Relaxed structures: Y6Sb5Se

In Y6Sb5Se, one Sb atom in 15 (site 2 of 3) was replaced by Si or As. All runs used one cell of 36 atoms, in which the atoms and the lattice relaxed.

Si substituting for Sb (site 2 of 3) in Y6Sb5Se (C2/m), 1 in 15, relaxed in r2SCAN:
36
Lattice="1.2569 -6.4981 7.0695 1.2569 6.4981 7.0695 -10.0119 0 7.0641" pbc="T T T"
Sb -0.001 -0.004 0.009
Sb -1.25 2.162 3.534
Y 0.04 -0.011 5.291
Y -3.78 2.127 5.273
Y -7.42 -0.089 5.372
Sb -2.499 -4.317 7.066
Si -6.256 -2.16 7.066
Sb -2.498 -0.004 7.059
Sb 1.257 2.181 7.071
Sb -2.505 4.311 7.061
Y -5.059 -4.235 8.755
Y -8.63 -2.148 8.795
Y -1.238 -2.143 8.845
Y -5.091 -0.089 8.76
Y -1.282 6.487 8.846
Y -8.731 2.127 8.859
Y -1.235 2.145 8.859
Y -4.985 4.362 8.862
Sb -7.484 -4.366 10.628
Sb -3.748 -2.161 10.6
Se -7.498 0.008 10.609
Se 0.007 -0.002 10.603
Sb -3.771 2.132 10.573
Sb 0.007 4.33 10.603
Y -6.27 -2.136 12.34
Y 1.25 2.145 12.348
Y 1.253 -2.143 12.361
Y -2.477 0.01 12.365
Y -6.195 2.263 12.446
Y -2.625 4.35 12.406
Sb -4.999 -4.306 14.135
Sb -8.749 -2.187 14.14
Sb -4.999 0.001 14.135
Y -7.52 0.01 15.905
Sb -6.25 -2.161 17.67
Se -2.499 0.008 17.662

Si substituting for Sb (site 2 of 3) in Y6Sb5Se (C2/m), 1 in 15, relaxed in PBEsol:
36
Lattice="1.2415 -6.4002 6.9586 1.2415 6.4002 6.9586 -9.8697 0 6.9499" pbc="T T T"
Sb 0 -0.007 0.013
Sb -1.231 -2.131 3.478
Sb -1.231 2.125 3.478
Y 0.058 -0.008 5.209
Y -7.306 -0.085 5.282
Sb -2.462 -0.007 6.943
Sb -2.468 4.232 6.95
Sb -2.463 -4.234 6.951
Sb 1.242 2.166 6.963
Y -4.971 -4.195 8.635
Y -5.026 -0.085 8.623
Y -8.502 -2.107 8.674
Y -1.209 -2.097 8.717
Y -8.598 2.085 8.728
Y -1.208 2.097 8.726
Y -4.907 4.31 8.728
Sb -3.692 -2.123 10.432
Se -7.381 0.018 10.449
Se 0.01 -0.001 10.437
Sb -3.717 2.092 10.4
Sb -7.373 -4.308 10.464
Y -2.492 -4.315 12.136
Y -6.184 -2.091 12.136
Y 1.229 2.097 12.147
Y 1.23 -2.097 12.156
Y -2.422 0.009 12.169
Y -6.12 2.205 12.229
Y -2.589 4.294 12.191
Sb -4.924 -4.229 13.911
Sb -8.622 -2.168 13.914
Sb -4.924 0.002 13.911
Si -4.924 4.26 13.911
Y -7.427 0.009 15.654
Y -0.037 -0.008 15.664
Sb -6.157 -2.123 17.391
Se -2.467 0.018 17.374

As substituting for Sb (site 2 of 3) in Y6Sb5Se (C2/m), 1 in 15, relaxed in r2SCAN:
36
Lattice="1.2524 -6.49 7.0604 1.2524 6.49 7.0604 -10.01 0 7.0612" pbc="T T T"
Sb -1.251 -2.165 3.53
Sb -1.251 2.157 3.53
Y 0.036 -0.009 5.287
Y -3.778 2.127 5.267
Y -7.436 -0.066 5.352
Sb -2.507 -4.305 7.059
As -6.256 -2.163 7.061
Sb -10.004 -0.007 7.069
Sb -2.508 -0.007 7.053
Sb -2.506 4.304 7.055
Y -5.045 -4.258 8.769
Y -8.662 -2.146 8.808
Y -1.238 -2.138 8.841
Y -5.076 -0.066 8.77
Y -1.238 2.139 8.849
Y -8.734 2.127 8.854
Y -4.985 4.359 8.852
Sb -7.486 -4.352 10.609
Sb -3.758 -2.159 10.584
Se -7.493 0.004 10.592
Se 0.001 0 10.591
Sb -3.773 2.138 10.573
Sb -7.501 4.331 10.599
Y -6.274 -2.131 12.33
Y 1.241 -2.138 12.341
Y 1.241 2.139 12.333
Y -2.478 0.006 12.353
Y -6.214 2.232 12.413
Y -2.597 4.344 12.374
Sb -5.004 -4.307 14.121
Sb -8.753 -2.186 14.127
Sb -5.004 0.007 14.121
Sb -8.752 2.185 14.123
Y -7.529 0.006 15.889
Y -0.033 -0.009 15.894
Se -2.514 0.004 17.65

As substituting for Sb (site 2 of 3) in Y6Sb5Se (C2/m), 1 in 15, relaxed in PBEsol:
36
Lattice="1.2366 -6.3955 6.9519 1.2366 6.3955 6.9519 -9.8736 0 6.9507" pbc="T T T"
Sb -1.233 -2.129 3.476
Sb -1.233 2.122 3.476
Y 0.053 -0.008 5.205
Y -7.321 -0.068 5.27
Sb -2.47 -4.227 6.949
Sb -2.472 -0.008 6.941
Sb -2.472 4.226 6.946
Sb -9.869 -0.008 6.961
Y -4.966 -4.209 8.644
Y -5.019 -0.068 8.633
Y -8.53 -2.106 8.683
Y -1.212 -2.094 8.715
Y -8.606 2.084 8.727
Y -1.213 2.095 8.721
Y -4.909 4.308 8.724
Sb -3.704 -2.123 10.423
Se -7.385 0.014 10.437
Se 0.003 0.001 10.428
Sb -3.722 2.099 10.404
Y -2.497 -4.312 12.127
Y -6.194 -2.088 12.13
Y 1.219 -2.094 12.14
Y 1.219 2.095 12.134
Y -2.426 0.007 12.162
Y -6.137 2.186 12.21
Y -2.574 4.29 12.171
Sb -4.934 -4.229 13.903
Sb -8.632 -2.17 13.908
Sb -4.934 0.005 13.903
Sb -8.634 2.169 13.905
As -4.934 4.252 13.903
Y -7.441 0.007 15.644
Y -0.046 -0.008 15.65
Sb -6.163 -2.123 17.383
Se -2.482 0.014 17.369
Sb -6.145 2.099 17.402
